Relaxed structures: In6Sn

In In6Sn, one Sn atom in 5 was replaced by Al, Cd or Pb. All runs used one cell of 35 atoms, in which the atoms and the lattice relaxed.

In6Sn (R-3), relaxed in PBEsol:
{"group": "R-3", "cell": {"a": 14.1, "c": 3.173}, "sites": [["In", "18f", 0.0442, 0.2362, 0.726], ["Sn", "3a", 0, 0, 0]]}

Al substituting for Sn in In6Sn (R-3), 1 in 5, relaxed in PBEsol:
{"group": "R-3", "cell": {"a": 14.001, "c": 15.918}, "sites": [["Al", "3a", 0, 0, 0], ["In", "18f", 0.0306, 0.2304, 0.4561], ["In", "18f", 0.0411, 0.2233, 0.0574], ["In", "18f", 0.0453, 0.2425, 0.8562], ["In", "18f", 0.0493, 0.2419, 0.6563], ["In", "18f", 0.0543, 0.239, 0.2578], ["Sn", "6c", 0, 0, 0.189], ["Sn", "6c", 0, 0, 0.3957]]}

Cd substituting for Sn in In6Sn (R-3), 1 in 5, relaxed in PBEsol:
{"group": "R-3", "cell": {"a": 13.967, "c": 16.084}, "sites": [["Cd", "3a", 0, 0, 0], ["In", "18f", 0.0355, 0.2332, 0.4606], ["In", "18f", 0.0428, 0.2288, 0.0604], ["In", "18f", 0.0463, 0.2401, 0.8605], ["In", "18f", 0.0512, 0.2404, 0.6608], ["In", "18f", 0.0538, 0.241, 0.2608], ["Sn", "6c", 0, 0, 0.1958], ["Sn", "6c", 0, 0, 0.3996]]}

Pb substituting for Sn in In6Sn (R-3), 1 in 5, relaxed in PBEsol:
{"group": "R-3", "cell": {"a": 14.113, "c": 15.893}, "sites": [["In", "18f", 0.0368, 0.2324, 0.2617], ["In", "18f", 0.0389, 0.2335, 0.6615], ["In", "18f", 0.0467, 0.2333, 0.8624], ["In", "18f", 0.0503, 0.2466, 0.0618], ["In", "18f", 0.0576, 0.2426, 0.4622], ["Pb", "3a", 0, 0, 0], ["Sn", "6c", 0, 0, 0.2051], ["Sn", "6c", 0, 0, 0.402]]}
